Trigonal In6TeS12 from first principles

This crystal was derived from Sc6TeO12 (R-3) by replacing O by S, then replacing Sc by In.

Method
The geometry is from PBEsol (420 eV cutoff) under symmetry constraints. Values from the machine-learned potential PET-OMat-S, r2SCAN and the hybrid HSE06 follow a separate relaxation.

Computing times, on virtual CPUs of a shared Intel Xeon server
Method | k-points | One run
PBEsol | 4×4×4 | 96 s on 1 CPU
r2SCAN | 4×4×4 | 95 s on 1 CPU
HSE06 | 4×4×4 | 2 min on 8 CPUs
PET-OMat-S | n/a | under 1 s on 1 CPU
One run is the wall time to compute the 19-atom cell from scratch, at fixed geometry with those k-points, plus any analysis of its bands, orbitals and charges, which differs between methods.

PBEsol: This metal's shear constants change too much with the k-mesh or smearing to give. The formation energy's elemental references include the S8 molecule. The density of states is a broadened average over interpolated bands, and can be 20% or more from the value at the Fermi level itself.

Structure
{"space_group": "R-3 (No. 148, hexagonal axes)", "abc_angstrom": [11.344, 11.344, 11.524], "angles": [90, 90, 120], "sites": [["S", "18f", 0.1073, 0.6558, 0.0628], ["S", "18f", 0.2132, 0.1007, 0.1275], ["In", "18f", 0.0847, 0.3529, 0.0585], ["Te", "3a", 0, 0, 0]]}

Properties
Property | Method and value
Formation energy (eV/atom) | PBEsol gives −0.333, PET-OMat-S gives −0.282, r2SCAN gives −0.453, HSE06 gives −0.358
Volume per atom (Å³) | PBEsol gives 22.53, PET-OMat-S gives 25.73, r2SCAN gives 24.78, HSE06 gives 24.95
Bulk modulus (GPa) | PET-OMat-S gives 25, r2SCAN gives 26
Density of states within 0.4 eV of E_F (states/eV per atom) | PBEsol gives 0.11
Highest phonon at Γ (cm⁻¹) | PBEsol gives 302, PET-OMat-S gives 299, r2SCAN gives 326

It has no band gap in PBEsol, and the states at the Fermi level are mainly S p. With 6×6×6 k-points in place of 4×4×4, PBEsol gives a density of states within 0.4 eV of E_F of 0.14 states/eV per atom.

Stability
At 0 K, PET-OMat-S finds no imaginary vibration at the zone centre.